Relaxed structures: W18O49

Biaxial strain was applied to W18O49 in the (001) plane. Positive strain is tensile. The atoms and the rest of the lattice relaxed, so that the only stress is the imposed one.

W18O49 (P2/m), +1.5% biaxial strain in the (001) plane, relaxed in r2SCAN+SOC:
{"group": "P2/m", "cell": {"a": 14.261, "b": 3.841, "c": 17.572, "beta": 110.95}, "sites": [["O", "1f", 0, 0.5, 0.5], ["O", "2m", 0.0344, 0, 0.2794], ["O", "2m", 0.0728, 0, 0.0759], ["O", "2m", 0.1273, 0, 0.5865], ["O", "2m", 0.1953, 0, 0.9147], ["O", "2m", 0.2458, 0, 0.2568], ["O", "2m", 0.285, 0, 0.4501], ["O", "2m", 0.3593, 0, 0.7817], ["O", "2m", 0.3649, 0, 0.1296], ["O", "2m", 0.4854, 0, 0.3598], ["O", "2n", 0.0366, 0.5, 0.6499], ["O", "2n", 0.083, 0.5, 0.9621], ["O", "2n", 0.0889, 0.5, 0.8115], ["O", "2n", 0.0979, 0.5, 0.1945], ["O", "2n", 0.1764, 0.5, 0.3417], ["O", "2n", 0.2062, 0.5, 0.5157], ["O", "2n", 0.2236, 0.5, 0.1352], ["O", "2n", 0.2368, 0.5, 0.6876], ["O", "2n", 0.2888, 0.5, 0.8564], ["O", "2n", 0.3018, 0.5, 0.0167], ["O", "2n", 0.3543, 0.5, 0.3687], ["O", "2n", 0.3805, 0.5, 0.2439], ["O", "2n", 0.4126, 0.5, 0.5358], ["O", "2n", 0.4215, 0.5, 0.6954], ["O", "2n", 0.4977, 0.5, 0.8543], ["W", "2n", 0.0263, 0.5, 0.2778], ["W", "2n", 0.0707, 0.5, 0.0725], ["W", "2n", 0.1243, 0.5, 0.5863], ["W", "2n", 0.1984, 0.5, 0.9118], ["W", "2n", 0.2457, 0.5, 0.2556], ["W", "2n", 0.2849, 0.5, 0.454], ["W", "2n", 0.3536, 0.5, 0.7792], ["W", "2n", 0.3683, 0.5, 0.1273], ["W", "2n", 0.4928, 0.5, 0.3575]]}

W18O49 (P2/m), +1.5% biaxial strain in the (001) plane, relaxed in HSE12:
{"group": "P2/m", "cell": {"a": 14.233, "b": 3.818, "c": 17.493, "beta": 110.94}, "sites": [["O", "1f", 0, 0.5, 0.5], ["O", "2m", 0.0339, 0, 0.2793], ["O", "2m", 0.072, 0, 0.0758], ["O", "2m", 0.1274, 0, 0.5871], ["O", "2m", 0.1956, 0, 0.914], ["O", "2m", 0.2451, 0, 0.2567], ["O", "2m", 0.2859, 0, 0.45], ["O", "2m", 0.362, 0, 0.7833], ["O", "2m", 0.3623, 0, 0.1289], ["O", "2m", 0.4843, 0, 0.3597], ["O", "2n", 0.0374, 0.5, 0.651], ["O", "2n", 0.0829, 0.5, 0.9626], ["O", "2n", 0.0888, 0.5, 0.812], ["O", "2n", 0.0977, 0.5, 0.1945], ["O", "2n", 0.1758, 0.5, 0.3418], ["O", "2n", 0.2069, 0.5, 0.5151], ["O", "2n", 0.2224, 0.5, 0.1356], ["O", "2n", 0.2395, 0.5, 0.6886], ["O", "2n", 0.2882, 0.5, 0.8562], ["O", "2n", 0.3002, 0.5, 0.0166], ["O", "2n", 0.3533, 0.5, 0.3677], ["O", "2n", 0.3789, 0.5, 0.2431], ["O", "2n", 0.4121, 0.5, 0.5371], ["O", "2n", 0.4242, 0.5, 0.6966], ["O", "2n", 0.4993, 0.5, 0.1443], ["W", "2n", 0.0264, 0.5, 0.2779], ["W", "2n", 0.0699, 0.5, 0.072], ["W", "2n", 0.1228, 0.5, 0.5856], ["W", "2n", 0.199, 0.5, 0.9108], ["W", "2n", 0.2448, 0.5, 0.2553], ["W", "2n", 0.2849, 0.5, 0.4544], ["W", "2n", 0.353, 0.5, 0.7777], ["W", "2n", 0.3678, 0.5, 0.1271], ["W", "2n", 0.4919, 0.5, 0.3574]]}

W18O49 (P2/m), +1.5% biaxial strain in the (001) plane, other dimensions held, relaxed in r2SCAN:
{"group": "P2/m", "cell": {"a": 14.263, "b": 3.843, "c": 17.75, "beta": 110.96}, "sites": [["O", "1f", 0, 0.5, 0.5], ["O", "2m", 0.0324, 0, 0.2781], ["O", "2m", 0.0724, 0, 0.0758], ["O", "2m", 0.1271, 0, 0.5868], ["O", "2m", 0.1971, 0, 0.915], ["O", "2m", 0.2453, 0, 0.2572], ["O", "2m", 0.2843, 0, 0.4497], ["O", "2m", 0.3592, 0, 0.7812], ["O", "2m", 0.3634, 0, 0.1299], ["O", "2m", 0.4856, 0, 0.3601], ["O", "2n", 0.0373, 0.5, 0.6507], ["O", "2n", 0.0835, 0.5, 0.9632], ["O", "2n", 0.0902, 0.5, 0.8125], ["O", "2n", 0.0974, 0.5, 0.1945], ["O", "2n", 0.1752, 0.5, 0.3413], ["O", "2n", 0.2058, 0.5, 0.5154], ["O", "2n", 0.2234, 0.5, 0.1363], ["O", "2n", 0.2372, 0.5, 0.6875], ["O", "2n", 0.2896, 0.5, 0.8563], ["O", "2n", 0.3017, 0.5, 0.0176], ["O", "2n", 0.3539, 0.5, 0.3688], ["O", "2n", 0.38, 0.5, 0.2446], ["O", "2n", 0.4113, 0.5, 0.5364], ["O", "2n", 0.4219, 0.5, 0.6952], ["O", "2n", 0.4985, 0.5, 0.8524], ["W", "2n", 0.0248, 0.5, 0.2767], ["W", "2n", 0.0701, 0.5, 0.0724], ["W", "2n", 0.1238, 0.5, 0.5864], ["W", "2n", 0.2004, 0.5, 0.9122], ["W", "2n", 0.2451, 0.5, 0.2561], ["W", "2n", 0.2842, 0.5, 0.4539], ["W", "2n", 0.3537, 0.5, 0.7783], ["W", "2n", 0.3668, 0.5, 0.1279], ["W", "2n", 0.4928, 0.5, 0.3577]]}

W18O49 (P2/m), +1.5% biaxial strain in the (001) plane, other dimensions held, relaxed in PBEsol:
{"group": "P2/m", "cell": {"a": 14.258, "b": 3.844, "c": 17.736, "beta": 110.9}, "sites": [["O", "1f", 0, 0.5, 0.5], ["O", "2m", 0.0327, 0, 0.2783], ["O", "2m", 0.0726, 0, 0.0757], ["O", "2m", 0.1271, 0, 0.5866], ["O", "2m", 0.1967, 0, 0.915], ["O", "2m", 0.2452, 0, 0.2573], ["O", "2m", 0.2845, 0, 0.4498], ["O", "2m", 0.3588, 0, 0.7812], ["O", "2m", 0.3636, 0, 0.1299], ["O", "2m", 0.4858, 0, 0.3596], ["O", "2n", 0.0378, 0.5, 0.6509], ["O", "2n", 0.083, 0.5, 0.9629], ["O", "2n", 0.0896, 0.5, 0.8127], ["O", "2n", 0.0975, 0.5, 0.1943], ["O", "2n", 0.1755, 0.5, 0.3412], ["O", "2n", 0.2054, 0.5, 0.5153], ["O", "2n", 0.2233, 0.5, 0.1364], ["O", "2n", 0.2374, 0.5, 0.687], ["O", "2n", 0.2889, 0.5, 0.8561], ["O", "2n", 0.3011, 0.5, 0.0175], ["O", "2n", 0.3541, 0.5, 0.369], ["O", "2n", 0.3797, 0.5, 0.2446], ["O", "2n", 0.4108, 0.5, 0.5371], ["O", "2n", 0.4221, 0.5, 0.6961], ["O", "2n", 0.4983, 0.5, 0.8521], ["W", "2n", 0.0253, 0.5, 0.2768], ["W", "2n", 0.0703, 0.5, 0.0725], ["W", "2n", 0.1243, 0.5, 0.5865], ["W", "2n", 0.1996, 0.5, 0.9122], ["W", "2n", 0.245, 0.5, 0.2562], ["W", "2n", 0.2845, 0.5, 0.4538], ["W", "2n", 0.3542, 0.5, 0.7786], ["W", "2n", 0.3664, 0.5, 0.1279], ["W", "2n", 0.4924, 0.5, 0.3572]]}

W18O49 (P2/m), +1.5% biaxial strain in the (001) plane, other dimensions held, relaxed in r2SCAN+SOC:
{"group": "P2/m", "cell": {"a": 14.261, "b": 3.841, "c": 17.747, "beta": 110.94}, "sites": [["O", "1f", 0, 0.5, 0.5], ["O", "2m", 0.0327, 0, 0.2782], ["O", "2m", 0.0723, 0, 0.0759], ["O", "2m", 0.1272, 0, 0.5868], ["O", "2m", 0.1969, 0, 0.915], ["O", "2m", 0.2453, 0, 0.2572], ["O", "2m", 0.2844, 0, 0.4496], ["O", "2m", 0.3594, 0, 0.7812], ["O", "2m", 0.3633, 0, 0.13], ["O", "2m", 0.4854, 0, 0.3601], ["O", "2n", 0.0372, 0.5, 0.6507], ["O", "2n", 0.0835, 0.5, 0.9632], ["O", "2n", 0.09, 0.5, 0.8126], ["O", "2n", 0.0975, 0.5, 0.1945], ["O", "2n", 0.1754, 0.5, 0.3412], ["O", "2n", 0.2056, 0.5, 0.5153], ["O", "2n", 0.2233, 0.5, 0.1362], ["O", "2n", 0.2371, 0.5, 0.6875], ["O", "2n", 0.2896, 0.5, 0.8563], ["O", "2n", 0.3016, 0.5, 0.0176], ["O", "2n", 0.3539, 0.5, 0.3688], ["O", "2n", 0.38, 0.5, 0.2445], ["O", "2n", 0.4113, 0.5, 0.5365], ["O", "2n", 0.4219, 0.5, 0.6952], ["O", "2n", 0.4986, 0.5, 0.8525], ["W", "2n", 0.0248, 0.5, 0.2767], ["W", "2n", 0.0702, 0.5, 0.0725], ["W", "2n", 0.1239, 0.5, 0.5863], ["W", "2n", 0.2003, 0.5, 0.9121], ["W", "2n", 0.2452, 0.5, 0.2561], ["W", "2n", 0.2842, 0.5, 0.4539], ["W", "2n", 0.3536, 0.5, 0.7783], ["W", "2n", 0.3669, 0.5, 0.1278], ["W", "2n", 0.4929, 0.5, 0.3577]]}

W18O49 (P2/m), +1.5% biaxial strain in the (001) plane, other dimensions held, relaxed in HSE12:
{"group": "P2/m", "cell": {"a": 14.234, "b": 3.818, "c": 17.664, "beta": 110.96}, "sites": [["O", "1f", 0, 0.5, 0.5], ["O", "2m", 0.0323, 0, 0.2782], ["O", "2m", 0.0712, 0, 0.0758], ["O", "2m", 0.1272, 0, 0.5873], ["O", "2m", 0.1973, 0, 0.9142], ["O", "2m", 0.2446, 0, 0.257], ["O", "2m", 0.2856, 0, 0.4494], ["O", "2m", 0.3605, 0, 0.1291], ["O", "2m", 0.3621, 0, 0.7829], ["O", "2m", 0.4845, 0, 0.3598], ["O", "2n", 0.038, 0.5, 0.6518], ["O", "2n", 0.0836, 0.5, 0.9637], ["O", "2n", 0.0895, 0.5, 0.8133], ["O", "2n", 0.0973, 0.5, 0.1945], ["O", "2n", 0.1749, 0.5, 0.3412], ["O", "2n", 0.2063, 0.5, 0.5144], ["O", "2n", 0.222, 0.5, 0.1365], ["O", "2n", 0.2399, 0.5, 0.6887], ["O", "2n", 0.2893, 0.5, 0.8564], ["O", "2n", 0.2996, 0.5, 0.0173], ["O", "2n", 0.3531, 0.5, 0.3677], ["O", "2n", 0.3783, 0.5, 0.2435], ["O", "2n", 0.4113, 0.5, 0.5377], ["O", "2n", 0.4245, 0.5, 0.6965], ["O", "2n", 0.4979, 0.5, 0.1461], ["W", "2n", 0.0251, 0.5, 0.2768], ["W", "2n", 0.0695, 0.5, 0.0719], ["W", "2n", 0.1221, 0.5, 0.5856], ["W", "2n", 0.2009, 0.5, 0.9109], ["W", "2n", 0.2443, 0.5, 0.2557], ["W", "2n", 0.2844, 0.5, 0.4543], ["W", "2n", 0.353, 0.5, 0.7768], ["W", "2n", 0.3661, 0.5, 0.1276], ["W", "2n", 0.4921, 0.5, 0.3575]]}
